Relaxed structures: CoAu5

The outermost plane of Au on both faces of a (101) film of CoAu5 was replaced by Ni, Zn or Ag. The film has 24 atoms in its cell. They relaxed, at the in-plane lattice that an earlier step gave it.

A (101) film of CoAu5, about 11 Å thick ({331} on the underlying cubic axes), spin-polarized, relaxed in PBEsol:
24
Lattice="12.0678 0 0 0 2.8596 0 0 0 23.3028" pbc="T T F"
Au 7.598 0 6.642
Au 1.169 1.43 6.621
Au 5.33 1.43 7.26
Co 11.454 0 7.867
Au 3.101 0 8.126
Au 9.369 1.43 8.286
Au 7.102 0 9.413
Au 0.937 1.43 9.484
Co 10.811 0 10.061
Au 4.677 1.43 10.075
Au 8.877 1.43 11.227
Au 2.513 0 11.279
Au 6.166 0 12.024
Au 11.87 1.43 12.075
Co 9.936 0 13.242
Au 4.002 1.43 13.228
Au 7.742 1.43 13.819
Au 1.577 0 13.889
Au 11.378 1.43 15.017
Au 5.578 0 15.177
Co 9.292 0 15.436
Au 3.349 1.43 16.043
Au 1.081 0 16.66
Au 7.51 1.43 16.682

A (101) film of CoAu5, about 11 Å thick ({331} on the underlying cubic axes), spin-polarized, relaxed in r2SCAN:
24
Lattice="12.0678 0 0 0 2.8596 0 0 0 23.3028" pbc="T T F"
Au 1.258 1.43 6.282
Au 7.641 0 6.591
Au 5.307 1.43 6.905
Co 11.674 0 7.717
Au 3.11 0 7.892
Au 9.515 1.43 8.15
Au 7.207 0 9.415
Au 1.061 1.43 9.484
Au 4.718 1.43 9.822
Co 10.869 0 10.01
Au 8.927 1.43 11.227
Au 2.692 0 11.329
Au 5.987 0 11.974
Au 11.82 1.43 12.075
Co 9.877 0 13.293
Au 3.961 1.43 13.481
Au 7.618 1.43 13.819
Au 1.472 0 13.888
Au 11.232 1.43 15.153
Au 5.569 0 15.411
Co 9.073 0 15.586
Au 3.371 1.43 16.398
Au 1.038 0 16.712
Au 7.421 1.43 17.021

A (101) film of CoAu5, about 11 Å thick ({331} on the underlying cubic axes), with Ni for the outermost Au, spin-polarized, relaxed in PBEsol:
24
Lattice="12.0678 0 0 0 2.8596 0 0 0 23.0597" pbc="T T F"
Ni 7.655 0 6.823
Ni 1.152 1.43 6.879
Au 5.542 1.43 7.144
Au 3.14 0 7.769
Co 11.578 0 7.814
Au 9.422 1.43 8.074
Au 7.131 0 9.267
Au 1.032 1.43 9.439
Au 4.602 1.43 9.833
Co 10.821 0 9.96
Au 8.87 1.43 11.088
Au 2.599 0 11.26
Au 6.08 0 11.8
Au 11.877 1.43 11.972
Co 9.925 0 13.1
Au 4.077 1.43 13.227
Au 7.646 1.43 13.621
Au 1.548 0 13.792
Au 11.325 1.43 14.986
Co 9.168 0 15.246
Au 5.539 0 15.29
Au 3.137 1.43 15.916
Ni 1.024 0 16.237
Ni 7.527 1.43 16.181

A (101) film of CoAu5, about 11 Å thick ({331} on the underlying cubic axes), with Zn for the outermost Au, spin-polarized, relaxed in PBEsol:
24
Lattice="12.0678 0 0 0 2.8596 0 0 0 23.0597" pbc="T T F"
Zn 7.514 0 6.806
Zn 1.221 1.43 6.76
Au 5.389 1.43 6.924
Co 11.492 0 7.747
Au 3.14 0 7.878
Au 9.351 1.43 8.053
Au 7.2 0 9.434
Au 0.974 1.43 9.401
Au 4.772 1.43 9.801
Co 10.816 0 9.887
Au 2.68 0 11.099
Au 8.956 1.43 11.135
Au 11.791 1.43 11.924
Au 5.999 0 11.96
Co 9.93 0 13.173
Au 3.907 1.43 13.259
Au 1.479 0 13.626
Au 7.705 1.43 13.658
Au 11.396 1.43 15.006
Au 5.539 0 15.182
Co 9.255 0 15.313
Au 3.29 1.43 16.136
Zn 1.165 0 16.254
Zn 7.458 1.43 16.3

A (101) film of CoAu5, about 11 Å thick ({331} on the underlying cubic axes), with Zn for the outermost Au, spin-polarized, relaxed in r2SCAN:
24
Lattice="12.0678 0 0 0 2.8596 0 0 0 23.0597" pbc="T T F"
Au 5.347 1.43 6.533
Zn 1.339 1.43 6.625
Zn 7.447 0 6.773
Co 11.515 0 7.477
Au 3.237 0 7.769
Au 9.345 1.43 7.932
Au 0.935 1.43 9.271
Au 7.229 0 9.438
Co 10.758 0 9.795
Au 4.801 1.43 9.776
Au 2.647 0 11.034
Au 8.955 1.43 11.206
Au 11.792 1.43 11.854
Au 6.032 0 12.025
Co 9.989 0 13.264
Au 3.878 1.43 13.283
Au 1.45 0 13.622
Au 7.744 1.43 13.789
Au 11.401 1.43 15.127
Au 5.442 0 15.29
Co 9.232 0 15.583
Zn 1.232 0 16.287
Zn 7.34 1.43 16.435
Au 3.332 1.43 16.527

A (101) film of CoAu5, about 11 Å thick ({331} on the underlying cubic axes), with Ag for the outermost Au, spin-polarized, relaxed in PBEsol:
24
Lattice="12.0678 0 0 0 2.8596 0 0 0 23.0597" pbc="T T F"
Ag 7.588 0 6.475
Ag 1.17 1.43 6.53
Au 5.329 1.43 7.216
Co 11.349 0 7.801
Au 3.074 0 8.047
Au 9.28 1.43 8.213
Au 7.011 0 9.226
Au 0.884 1.43 9.311
Co 10.784 0 10.004
Au 4.631 1.43 10.044
Au 8.809 1.43 11.094
Au 2.423 0 11.154
Au 6.256 0 11.906
Au 11.938 1.43 11.965
Au 4.048 1.43 13.015
Co 9.963 0 13.055
Au 7.795 1.43 13.748
Au 1.668 0 13.834
Au 11.466 1.43 14.847
Au 5.605 0 15.012
Co 9.398 0 15.259
Au 3.35 1.43 15.843
Ag 7.508 1.43 16.53
Ag 1.091 0 16.585

A (101) film of CoAu5, about 11 Å thick ({331} on the underlying cubic axes), with Ag for the outermost Au, spin-polarized, relaxed in r2SCAN:
24
Lattice="12.0678 0 0 0 2.8596 0 0 0 23.0597" pbc="T T F"
Ag 7.732 0 6.348
Ag 1.239 1.43 6.304
Au 5.401 1.43 6.943
Co 11.501 0 7.686
Au 3.135 0 7.828
Au 9.391 1.43 8.178
Au 6.996 0 9.094
Au 0.97 1.43 9.268
Au 4.601 1.43 9.901
Co 10.808 0 10.109
Au 8.716 1.43 11.045
Au 2.489 0 11.214
Au 6.189 0 11.846
Au 12.031 1.43 12.015
Co 9.939 0 12.95
Au 4.078 1.43 13.159
Au 7.709 1.43 13.791
Au 1.682 0 13.966
Au 11.356 1.43 14.882
Au 5.544 0 15.232
Co 9.246 0 15.373
Au 3.278 1.43 16.117
Ag 0.947 0 16.711
Ag 7.44 1.43 16.755
